Relaxed structures: Ag2CdGeS2Te2

In Ag2CdGeS2Te2, a fraction x of the Te atoms was replaced by Se. Every composition used one cell of 8 atoms with 2 of these sites, and the atoms and the lattice relaxed.

Ag2CdGeS2Te2 (C2), relaxed in TM (VASP):
{"group": "C2", "cell": {"a": 13.002, "b": 5.846, "c": 5.914, "beta": 114.46}, "sites": [["Ag", "4c", 0.2293, 0.9301, 0.3054], ["Cd", "2a", 0, 0.5582, 0], ["Ge", "2b", 0, 0.0609, 0.5], ["S", "4c", 0.1061, 0.2534, 0.348], ["Te", "4c", 0.1434, 0.7848, 0.8238]]}

Ag2CdGeS2Te2 (C2), relaxed in LDA (CP2K):
{"group": "C2", "cell": {"a": 13.104, "b": 5.86, "c": 5.893, "beta": 114.87}, "sites": [["Ag", "4c", 0.2483, 0.9847, 0.3129], ["Cd", "2a", 0, 0.5024, 0], ["Ge", "2b", 0, 0.0403, 0.5], ["S", "4c", 0.1119, 0.2408, 0.3722], ["Te", "4c", 0.1359, 0.781, 0.8549]]}

Ag2CdGeS2TeSe (P1), relaxed in PBEsol (our DFT code):
8
Lattice="6.5398 -2.895 0.0952 6.5378 2.8941 0.1657 -2.5951 0.0641 5.2244" pbc="T T T"
Cd 6.581 0.043 0.151
Te 4.399 1.647 0.867
Ag 2.429 -0.167 1.565
S 7.084 -1.51 2.144
Ge 5.258 -2.7 2.773
S 3.498 -1.441 3.393
Ag 7.961 0.112 3.779
Se 6.018 1.665 4.626

Ag2CdGeS2TeSe (P1), relaxed in r2SCAN (our DFT code):
8
Lattice="6.6609 -2.9203 0.1476 6.6551 2.9097 0.2162 -2.6018 0.0644 5.2429" pbc="T T T"
Cd 6.701 0.029 0.2
Te 4.512 1.662 0.921
Ag 2.485 -0.167 1.613
S 7.187 -1.538 2.218
Ge 5.378 -2.735 2.833
S 3.633 -1.472 3.444
Ag 8.133 0.123 3.861
Se 6.13 1.69 4.685

Ag2CdGeS2TeSe (P1), relaxed in LDA (CP2K):
8
Lattice="6.4934 -2.8753 0.0977 6.485 2.8601 0.1771 -2.5691 0.075 5.1796" pbc="T T T"
Cd 6.525 0.056 0.171
Te 4.348 1.638 0.87
Ag 2.402 -0.199 1.56
S 7.044 -1.513 2.135
Ge 5.226 -2.674 2.756
S 3.492 -1.428 3.376
Ag 7.904 0.126 3.73
Se 5.985 1.648 4.595

Ag2CdGeS2Se2 (C2), relaxed in HSE06 (our DFT code):
{"group": "C2", "cell": {"a": 13.268, "b": 5.749, "c": 5.761, "beta": 115.11}, "sites": [["Ag", "4c", 0.25, 0.0013, 0.2805], ["Cd", "2a", 0, 0.5032, 0], ["Ge", "2b", 0, 0.0167, 0.5], ["S", "4c", 0.1107, 0.2342, 0.383], ["Se", "4c", 0.1211, 0.7825, 0.8453]]}

Ag2CdGeS2Se2 (C2), relaxed in PBEsol (our DFT code):
{"group": "C2", "cell": {"a": 12.963, "b": 5.698, "c": 5.729, "beta": 115.59}, "sites": [["Ag", "4c", 0.2496, 0.996, 0.2853], ["Cd", "2a", 0, 0.5103, 0], ["Ge", "2b", 0, 0.0181, 0.5], ["S", "4c", 0.1136, 0.2372, 0.3797], ["Se", "4c", 0.1267, 0.7804, 0.8501]]}
